Relaxed structures: B4N3P

In B4N3P, every P atom was replaced by As or Sb. Each began in the structure of B4N3P, and the atoms and the lattice relaxed within its symmetry.

B4N3P (Amm2), unstable to distortion according to a learned potential, relaxed in r2SCAN+rVV10 (our DFT code):
{"group": "Amm2", "cell": {"a": 2.67, "b": 13.409, "c": 9.413}, "sites": [["B", "2a", 0, 0, 0.0007], ["B", "2a", 0, 0, 0.5003], ["B", "2b", 0.5, 0, 0.2906], ["B", "2b", 0.5, 0, 0.7091], ["B", "4d", 0, 0.2493, 0.1672], ["B", "4e", 0.5, 0.25, 0.4172], ["N", "2a", 0, 0, 0.6479], ["N", "2b", 0.5, 0, 0.4369], ["N", "4d", 0, 0.2492, 0.3342], ["N", "4e", 0.5, 0.2493, 0.5842], ["P", "2a", 0, 0, 0.1812], ["P", "2b", 0.5, 0, 0.8944]]}

B4N3P (Amm2), unstable to distortion according to a learned potential, relaxed in rVV10 (VASP):
{"group": "Amm2", "cell": {"a": 2.686, "b": 13.529, "c": 9.468}, "sites": [["B", "2a", 0, 0, 0.001], ["B", "2a", 0, 0, 0.5008], ["B", "2b", 0.5, 0, 0.2905], ["B", "2b", 0.5, 0, 0.71], ["B", "4d", 0, 0.2494, 0.1669], ["B", "4e", 0.5, 0.2499, 0.4168], ["N", "2a", 0, 0, 0.6483], ["N", "2b", 0.5, 0, 0.4369], ["N", "4d", 0, 0.2492, 0.3339], ["N", "4e", 0.5, 0.2493, 0.5838], ["P", "2a", 0, 0, 0.1815], ["P", "2b", 0.5, 0, 0.8949]]}

B4N3As (Amm2), unstable to distortion according to a learned potential, relaxed in r2SCAN+rVV10 (our DFT code) (doubtful):
{"group": "Amm2", "cell": {"a": 2.714, "b": 13.51, "c": 9.601}, "sites": [["As", "2a", 0, 0, 0.1835], ["As", "2b", 0.5, 0, 0.8885], ["B", "2a", 0, 0, 0.0007], ["B", "2a", 0, 0, 0.5], ["B", "2b", 0.5, 0, 0.2981], ["B", "2b", 0.5, 0, 0.7007], ["B", "4d", 0, 0.2491, 0.1677], ["B", "4e", 0.5, 0.25, 0.4176], ["N", "2a", 0, 0, 0.6439], ["N", "2b", 0.5, 0, 0.4402], ["N", "4d", 0, 0.2491, 0.3352], ["N", "4e", 0.5, 0.2493, 0.585]]}

B4N3As (Amm2), unstable to distortion according to a learned potential, relaxed in rVV10 (VASP):
{"group": "Amm2", "cell": {"a": 2.736, "b": 13.648, "c": 9.698}, "sites": [["As", "2a", 0, 0, 0.1846], ["As", "2b", 0.5, 0, 0.8887], ["B", "2a", 0, 0, 0.0017], ["B", "2a", 0, 0, 0.5013], ["B", "2b", 0.5, 0, 0.3001], ["B", "2b", 0.5, 0, 0.7008], ["B", "4d", 0, 0.2492, 0.1666], ["B", "4e", 0.5, 0.25, 0.4166], ["N", "2a", 0, 0, 0.6444], ["N", "2b", 0.5, 0, 0.4414], ["N", "4d", 0, 0.2491, 0.3344], ["N", "4e", 0.5, 0.2493, 0.5843]]}

B4N3Sb (Amm2), unstable to distortion according to a learned potential, relaxed in r2SCAN+rVV10 (our DFT code) (doubtful):
{"group": "Amm2", "cell": {"a": 2.642, "b": 13.634, "c": 13.448}, "sites": [["B", "2a", 0, 0, 0.5086], ["B", "2a", 0, 0, 0.9705], ["B", "2b", 0.5, 0, 0.3515], ["B", "2b", 0.5, 0, 0.6654], ["B", "4d", 0, 0.2447, 0.6269], ["B", "4e", 0.5, 0.243, 0.3851], ["N", "2a", 0, 0, 0.6162], ["N", "2b", 0.5, 0, 0.4567], ["N", "4d", 0, 0.2392, 0.386], ["N", "4e", 0.5, 0.2424, 0.6266], ["Sb", "2a", 0, 0, 0.218], ["Sb", "2b", 0.5, 0, 0.8306]]}

B4N3Sb (Amm2), unstable to distortion according to a learned potential, relaxed in rVV10 (VASP):
{"group": "Amm2", "cell": {"a": 2.657, "b": 13.733, "c": 13.475}, "sites": [["B", "2a", 0, 0, 0.5177], ["B", "2a", 0, 0, 0.9846], ["B", "2b", 0.5, 0, 0.36], ["B", "2b", 0.5, 0, 0.6752], ["B", "4d", 0, 0.2446, 0.6181], ["B", "4e", 0.5, 0.244, 0.375], ["N", "2a", 0, 0, 0.6257], ["N", "2b", 0.5, 0, 0.4654], ["N", "4d", 0, 0.2402, 0.3756], ["N", "4e", 0.5, 0.2426, 0.6182], ["Sb", "2a", 0, 0, 0.2217], ["Sb", "2b", 0.5, 0, 0.8427]]}

B4N3As (Amm2), held on the lattice of B4N3P, relaxed in r2SCAN+rVV10 (our DFT code):
{"group": "Amm2", "cell": {"a": 2.67, "b": 13.409, "c": 9.413}, "sites": [["As", "2a", 0, 0, 0.1822], ["As", "2b", 0.5, 0, 0.8868], ["B", "2a", 0, 0, 0.4989], ["B", "2a", 0, 0, 0.9996], ["B", "2b", 0.5, 0, 0.2975], ["B", "2b", 0.5, 0, 0.6992], ["B", "4d", 0, 0.2492, 0.1689], ["B", "4e", 0.5, 0.2498, 0.4188], ["N", "2a", 0, 0, 0.6436], ["N", "2b", 0.5, 0, 0.4402], ["N", "4d", 0, 0.2488, 0.3359], ["N", "4e", 0.5, 0.2491, 0.5858]]}

B4N3As (Amm2), held on the lattice of B4N3P, relaxed in rVV10 (VASP):
{"group": "Amm2", "cell": {"a": 2.687, "b": 13.528, "c": 9.468}, "sites": [["As", "2a", 0, 0, 0.1833], ["As", "2b", 0.5, 0, 0.8868], ["B", "2a", 0, 0, 0.0005], ["B", "2a", 0, 0, 0.5001], ["B", "2b", 0.5, 0, 0.2996], ["B", "2b", 0.5, 0, 0.699], ["B", "4d", 0, 0.2494, 0.1679], ["B", "4e", 0.5, 0.2498, 0.4179], ["N", "2a", 0, 0, 0.6443], ["N", "2b", 0.5, 0, 0.4417], ["N", "4d", 0, 0.249, 0.335], ["N", "4e", 0.5, 0.2491, 0.5849]]}
